Relaxed structures: Sr2ZrSnO6

In Sr2ZrSnO6, every Zr atom was replaced by Ti or Hf. Each began in the structure of Sr2ZrSnO6, and the atoms and the lattice relaxed within its symmetry.

Sr2ZrSnO6 (I4/m), relaxed in LDA+U (SIESTA):
{"group": "I4/m", "cell": {"a": 5.672, "c": 8.227}, "sites": [["O", "4e", 0, 0, 0.2501], ["O", "8h", 0.1922, 0.3071, 0.5], ["Sn", "2b", 0, 0, 0.5], ["Sr", "4d", 0, 0.5, 0.25], ["Zr", "2a", 0, 0, 0]]}

Sr2TiSnO6 (I4/m), relaxed in LDA+U (SIESTA):
{"group": "I4/m", "cell": {"a": 5.552, "c": 8.025}, "sites": [["O", "4e", 0, 0, 0.2439], ["O", "8h", 0.1959, 0.7086, 0], ["Sn", "2b", 0, 0, 0.5], ["Sr", "4d", 0, 0.5, 0.25], ["Ti", "2a", 0, 0, 0]]}

Sr2HfSnO6 (I4/m), relaxed in LDA+U (SIESTA):
{"group": "I4/m", "cell": {"a": 5.651, "c": 8.186}, "sites": [["Hf", "2a", 0, 0, 0], ["O", "4e", 0, 0, 0.2489], ["O", "8h", 0.1937, 0.6955, 0], ["Sn", "2b", 0, 0, 0.5], ["Sr", "4d", 0, 0.5, 0.25]]}

Sr2TiSnO6 (I4/m), held on the lattice of Sr2ZrSnO6, relaxed in PBE (VASP):
{"group": "I4/m", "cell": {"a": 5.79, "c": 8.339}, "sites": [["O", "4e", 0, 0, 0.2437], ["O", "8h", 0.2057, 0.7188, 0], ["Sn", "2b", 0, 0, 0.5], ["Sr", "4d", 0, 0.5, 0.25], ["Ti", "2a", 0, 0, 0]]}

Sr2TiSnO6 (I4/m), held on the lattice of Sr2ZrSnO6, relaxed in LDA+U (SIESTA):
{"group": "I4/m", "cell": {"a": 5.672, "c": 8.227}, "sites": [["O", "4e", 0, 0, 0.2436], ["O", "8h", 0.1986, 0.7116, 0], ["Sn", "2b", 0, 0, 0.5], ["Sr", "4d", 0, 0.5, 0.25], ["Ti", "2a", 0, 0, 0]]}
